Relaxed structures: SiC

In SiC, every Si atom was replaced by Zr or Sn. Each began in the structure of SiC, and the atoms and the lattice relaxed within its symmetry.

ZrC (R3m), relaxed in PBE:
{"group": "R3m", "cell": {"a": 3.672, "c": 41.969}, "sites": [["C", "3a", 0, 0, 0.0018], ["C", "3a", 0, 0, 0.1339], ["C", "3a", 0, 0, 0.3997], ["C", "3a", 0, 0, 0.6009], ["C", "3a", 0, 0, 0.8697], ["Zr", "3a", 0, 0, 0.081], ["Zr", "3a", 0, 0, 0.3482], ["Zr", "3a", 0, 0, 0.5494], ["Zr", "3a", 0, 0, 0.8167], ["Zr", "3a", 0, 0, 0.9488]]}

SnC (R3m), relaxed in PBE:
{"group": "R3m", "cell": {"a": 3.595, "c": 44.066}, "sites": [["C", "3a", 0, 0, 0.1333], ["C", "3a", 0, 0, 0.4001], ["C", "3a", 0, 0, 0.6001], ["C", "3a", 0, 0, 0.8666], ["C", "3a", 0, 0, 0], ["Sn", "3a", 0, 0, 0.0833], ["Sn", "3a", 0, 0, 0.35], ["Sn", "3a", 0, 0, 0.55], ["Sn", "3a", 0, 0, 0.8166], ["Sn", "3a", 0, 0, 0.95]]}
